Relaxed structures: PbSnSSe

Superlattices of PbSnSSe and PbSnSTe were built with (10-10) interfaces. Each has n planes of Se and then n of Te, and n was varied. Each stands free: its atoms and lattice relaxed, so the two kinds of layer share one in-plane lattice. The two pure crystals are given unstrained, in the same structure.

Pb2Sn2S2TeSe (Pm), 2 + 2 superlattice, relaxed in PBE (VASP):
{"group": "Pm", "cell": {"a": 8.659, "b": 4.32, "c": 12.424, "beta": 90.19}, "sites": [["Pb", "1a", 0.4839, 0, 0.0163], ["Pb", "1a", 0.9855, 0, 0.508], ["Pb", "1b", 0.2272, 0.5, 0.7641], ["Pb", "1b", 0.7393, 0.5, 0.2627], ["S", "1a", 0.5067, 0, 0.2499], ["S", "1a", 0.9891, 0, 0.7366], ["S", "1b", 0.2436, 0.5, 0.9941], ["S", "1b", 0.7506, 0.5, 0.4949], ["Se", "1a", 0.0165, 0, 0.242], ["Se", "1b", 0.2595, 0.5, 0.4874], ["Sn", "1a", 0.0218, 0, 0.0125], ["Sn", "1a", 0.4994, 0, 0.4945], ["Sn", "1b", 0.255, 0.5, 0.2587], ["Sn", "1b", 0.7658, 0.5, 0.7437], ["Te", "1a", 0.4997, 0, 0.7424], ["Te", "1b", 0.7563, 0.5, 0.9924]]}
